Relaxed structures: InSi2TaO8

In InSi2TaO8, one In atom in 4 was replaced by Ti, Cd or Pb. All runs used one cell of 48 atoms, in which the atoms and the lattice relaxed.

InSi2TaO8 (I-4m2), relaxed in PBE (Quantum ESPRESSO):
{"group": "I-4m2", "cell": {"a": 6.589, "c": 6.013}, "sites": [["In", "2d", 0, 0.5, 0.75], ["O", "8i", 0, 0.1779, 0.6907], ["O", "8i", 0, 0.3052, 0.0787], ["Si", "2b", 0, 0, 0.5], ["Si", "2c", 0, 0.5, 0.25], ["Ta", "2a", 0, 0, 0]]}

Ti substituting for In in InSi2TaO8 (I-4m2), 1 in 4, spin-polarized, relaxed in PBE (Quantum ESPRESSO):
{"group": "I-42m", "cell": {"a": 9.297, "c": 11.964}, "sites": [["In", "2a", 0, 0, 0], ["In", "4d", 0, 0.5, 0.25], ["O", "8i", 0.0938, 0.0938, 0.656], ["O", "8i", 0.0973, 0.0973, 0.1665], ["O", "8i", 0.1581, 0.1581, 0.4675], ["O", "8i", 0.1619, 0.1619, 0.9715], ["O", "16j", 0.097, 0.402, 0.5854], ["O", "16j", 0.1577, 0.3354, 0.7787], ["Si", "4c", 0, 0.5, 0], ["Si", "4e", 0, 0, 0.2525], ["Si", "8i", 0.2494, 0.2494, 0.3748], ["Ta", "8i", 0.2485, 0.2485, 0.6235], ["Ti", "2b", 0, 0, 0.5]]}

Cd substituting for In in InSi2TaO8 (I-4m2), 1 in 4, spin-polarized, relaxed in PBE (Quantum ESPRESSO):
{"group": "I-42m", "cell": {"a": 9.343, "c": 12.051}, "sites": [["Cd", "2b", 0, 0, 0.5], ["In", "2a", 0, 0, 0], ["In", "4d", 0, 0.5, 0.25], ["O", "8i", 0.0978, 0.0978, 0.1642], ["O", "8i", 0.1006, 0.1006, 0.6702], ["O", "8i", 0.1594, 0.1594, 0.9692], ["O", "8i", 0.1651, 0.1651, 0.4728], ["O", "16j", 0.0965, 0.4021, 0.0858], ["O", "16j", 0.159, 0.3374, 0.2805], ["Si", "4c", 0, 0.5, 0], ["Si", "4e", 0, 0, 0.2499], ["Si", "8i", 0.2491, 0.2491, 0.875], ["Ta", "8i", 0.2498, 0.2498, 0.6257]]}

Pb substituting for In in InSi2TaO8 (I-4m2), 1 in 4, spin-polarized, relaxed in PBE (Quantum ESPRESSO):
{"group": "I-42m", "cell": {"a": 9.391, "c": 12.043}, "sites": [["In", "2a", 0, 0, 0], ["In", "4d", 0, 0.5, 0.25], ["O", "8i", 0.0977, 0.0977, 0.1645], ["O", "8i", 0.0996, 0.0996, 0.6695], ["O", "8i", 0.1574, 0.1574, 0.9692], ["O", "8i", 0.169, 0.169, 0.4727], ["O", "16j", 0.0961, 0.402, 0.0859], ["O", "16j", 0.1607, 0.3384, 0.2797], ["Pb", "2b", 0, 0, 0.5], ["Si", "4c", 0, 0.5, 0], ["Si", "4e", 0, 0, 0.2488], ["Si", "8i", 0.2458, 0.2458, 0.8741], ["Ta", "8i", 0.248, 0.248, 0.1253]]}
